Computed properties of Sn2Ge2SPoTe2 (Fmm2)

Sn2Ge2SPoTe2 was modelled from Ge4SSeTe2 (Fmm2) by replacing Se by Po, then making a 1 + 1 superlattice of Ge and Sn (001) planes (on the ordered crystal's own axes).

Method
Structure relaxed by r2SCAN in the program VASP. Also run on that structure: the hybrid HSE06 (VASP). Relaxed separately: PBEsol (VASP) and the machine-learned potential PET-MAD-S 1.6.

Computing times, on virtual CPUs of a shared Intel Xeon server
Method | k-points | One run
r2SCAN (VASP) | 4×4×4 | 3.7 min on 2 CPUs
PBEsol (VASP) | 4×4×4 | 2.1 min on 1 CPU
LAK (VASP) | 4×4×4 | 12 min on 1 CPU
HSE06 (VASP) | 3×3×3 | 5.1 min on 16 CPUs
PET-MAD-S 1.6 | n/a | under 1 s on 1 CPU
One run is the wall time to compute the 8-atom cell from scratch, at fixed geometry with those k-points, plus any analysis of its bands, orbitals and charges, which differs between methods. Semilocal runs correct the energies, forces and stresses of HSE06 (VASP) for a coarse k-mesh, and a single run's time leaves them out.

Spin-orbit coupling is left out of the properties listed below, though the crystal holds Te. The formation energy's elemental references include the S8 molecule. Spin-orbit coupling splits the 6p bands of Po by 2 eV or more, so the gaps, masses and densities of states of a method without it are rough. The HSE06 k-mesh is coarse, which can put its gap about 0.1 eV off.

Properties
Band gap (eV): r2SCAN gives 0.13, HSE06 gives 0.22, PBEsol gives 0.00
Formation energy (eV/atom): r2SCAN gives −0.121, PBEsol gives −0.163, PET-MAD-S 1.6 gives −0.124
Volume per atom (Å³): r2SCAN gives 29.89, PBEsol gives 28.46, PET-MAD-S 1.6 gives 30.71

Stability
At 0 K, PET-MAD-S 1.6 finds it unstable, with imaginary vibration at the zone centre (down to 65i cm⁻¹).

Structure
{"space_group": "Fmm2 (No. 42)", "abc_angstrom": [8.71, 12.126, 9.057], "angles": [90, 90, 90], "sites": [["S", "4a", 0, 0, 0.4354], ["Sn", "8c", 0, 0.2395, 0.498], ["Ge", "8d", 0.2063, 0, 0.2609], ["Po", "4a", 0, 0, 0.9905], ["Te", "8b", 0.25, 0.25, 0.2454]]}

Sn has 1 Po at 3.16, 1 S at 2.96 and 4 Te at 3.13 to 3.16 Å.